Relaxed structures: GdTlS2

In GdTlS2, every Tl atom was replaced by Ag or In. Each began in the structure of GdTlS2, and the atoms and the lattice relaxed within its symmetry.

GdTlS2 (R-3m), spin-polarized, relaxed in PBEsol (VASP):
{"group": "R-3m", "cell": {"a": 4.006, "c": 22.046}, "sites": [["Gd", "3b", 0, 0, 0.5], ["S", "6c", 0, 0, 0.2343], ["Tl", "3a", 0, 0, 0]]}

GdTlS2 (R-3m), spin-polarized, relaxed in r2SCAN (VASP):
{"group": "R-3m", "cell": {"a": 4.063, "c": 22.456}, "sites": [["Gd", "3b", 0, 0, 0.5], ["S", "6c", 0, 0, 0.2334], ["Tl", "3a", 0, 0, 0]]}

GdTlS2 (R-3m), spin-polarized, relaxed in MS-B86bl (VASP):
{"group": "R-3m", "cell": {"a": 4.092, "c": 22.595}, "sites": [["Gd", "3b", 0, 0, 0.5], ["S", "6c", 0, 0, 0.2327], ["Tl", "3a", 0, 0, 0]]}

GdTlS2 (R-3m), spin-polarized, relaxed in HSE06 (VASP):
{"group": "R-3m", "cell": {"a": 4.072, "c": 22.488}, "sites": [["Gd", "3b", 0, 0, 0.5], ["S", "6c", 0, 0, 0.2331], ["Tl", "3a", 0, 0, 0]]}

GdAgS2 (R-3m), spin-polarized, unstable to distortion according to a learned potential, relaxed in r2SCAN (VASP):
{"group": "R-3m", "cell": {"a": 4.055, "c": 18.289}, "sites": [["Ag", "3a", 0, 0, 0], ["Gd", "3b", 0, 0, 0.5], ["S", "6c", 0, 0, 0.2481]]}

GdAgS2 (R-3m), spin-polarized, unstable to distortion according to a learned potential, relaxed in HSE06 (VASP):
{"group": "R-3m", "cell": {"a": 4.053, "c": 18.482}, "sites": [["Ag", "3a", 0, 0, 0], ["Gd", "3b", 0, 0, 0.5], ["S", "6c", 0, 0, 0.2472]]}

GdInS2 (R-3m), spin-polarized, relaxed in r2SCAN (VASP):
{"group": "R-3m", "cell": {"a": 4.03, "c": 22.45}, "sites": [["Gd", "3b", 0, 0, 0.5], ["In", "3a", 0, 0, 0], ["S", "6c", 0, 0, 0.2343]]}

GdInS2 (R-3m), spin-polarized, relaxed in MS-B86bl (VASP):
{"group": "R-3m", "cell": {"a": 4.054, "c": 22.565}, "sites": [["Gd", "3b", 0, 0, 0.5], ["In", "3a", 0, 0, 0], ["S", "6c", 0, 0, 0.2337]]}

GdInS2 (R-3m), spin-polarized, relaxed in HSE06 (VASP):
{"group": "R-3m", "cell": {"a": 4.036, "c": 22.496}, "sites": [["Gd", "3b", 0, 0, 0.5], ["In", "3a", 0, 0, 0], ["S", "6c", 0, 0, 0.234]]}
